Tetragonal Ti2Ge2TeO from first principles

Ti2Ge2TeO was built from Zr2Ge2SO (P4mm; itself made from ZrSiS by substitution) by replacing S by Te, then replacing Zr by Ti.

The geometry is from PBE (420 eV cutoff) under symmetry constraints. Values from the machine-learned potential MACE-MPA-0 follow a separate relaxation.

Computing times, on virtual CPUs of a shared Intel Xeon (Granite Rapids) server
Method | k-points | One run
PBE | 10×10×4 | 64 s on 1 CPU
r2SCAN | 10×10×4 | 62 s on 1 CPU
MACE-MPA-0 | n/a | under 1 s on 1 CPU
One run is the wall time to compute the 6-atom cell from scratch, at fixed geometry with those k-points, plus any analysis of its bands, orbitals and charges, which differs between methods.

A machine-learned potential finds that this structure, once disturbed, distorts and gains at least 223 meV per atom. The density of states is a broadened average over interpolated bands, and can be 20% or more from the value at the Fermi level itself. The orbitals' densities at the program's own Fermi level add up to more than the PBE density of states. Two such values in three are over 10% too low, and some by half.

Tetragonal, P4mm (No. 99), with a = 3.462 Å, c = 8.490 Å
O 1b (1/2, 1/2, 0.681)
Te 1a (0, 0, 0.389)
Ge 2c (0, 1/2, 0.984)
Ti 1a (0, 0, 0.734), 1b (1/2, 1/2, 0.228)

At 0 K, MACE-MPA-0 finds it unstable, with imaginary vibration at the zone centre (down to 292i cm⁻¹).

Method | Formation energy (eV/atom) | Volume per atom (Å³) | Density of states at E_F (states/eV per atom)
PBE | −0.658 | 16.96 | 0.24
MACE-MPA-0 | −0.731 | 16.59 | n/a

It has no band gap in PBE, and the states at the Fermi level are mainly Ti d.